Relaxed structures: LaIn2Sn

Biaxial strain was applied to LaIn2Sn in the (110) plane. Positive strain is tensile. The atoms and the rest of the lattice relaxed, so that the only stress is the imposed one.

LaIn2Sn (P4/mmm), +0.5% biaxial strain in the (110) plane, relaxed in PBE (VASP):
{"group": "Cmmm", "cell": {"a": 6.666, "b": 6.726, "c": 4.966}, "sites": [["In", "4f", 0.25, 0.25, 0.5], ["La", "2a", 0, 0, 0], ["Sn", "2b", 0, 0.5, 0]]}

LaIn2Sn (P4/mmm), +1% biaxial strain in the (110) plane, relaxed in PBE (VASP):
{"group": "Cmmm", "cell": {"a": 6.644, "b": 6.759, "c": 4.991}, "sites": [["In", "4f", 0.25, 0.25, 0.5], ["La", "2a", 0, 0, 0], ["Sn", "2b", 0, 0.5, 0]]}

LaIn2Sn (P4/mmm), +1.5% biaxial strain in the (110) plane, relaxed in PBE (VASP):
{"group": "Cmmm", "cell": {"a": 6.625, "b": 6.793, "c": 5.015}, "sites": [["In", "4f", 0.25, 0.25, 0.5], ["La", "2a", 0, 0, 0], ["Sn", "2b", 0, 0.5, 0]]}

LaIn2Sn (P4/mmm), +1.5% biaxial strain in the (110) plane, other dimensions held, relaxed in PBE (VASP):
{"group": "Cmmm", "cell": {"a": 6.692, "b": 6.793, "c": 5.015}, "sites": [["In", "4f", 0.25, 0.25, 0.5], ["La", "2a", 0, 0, 0], ["Sn", "2b", 0, 0.5, 0]]}
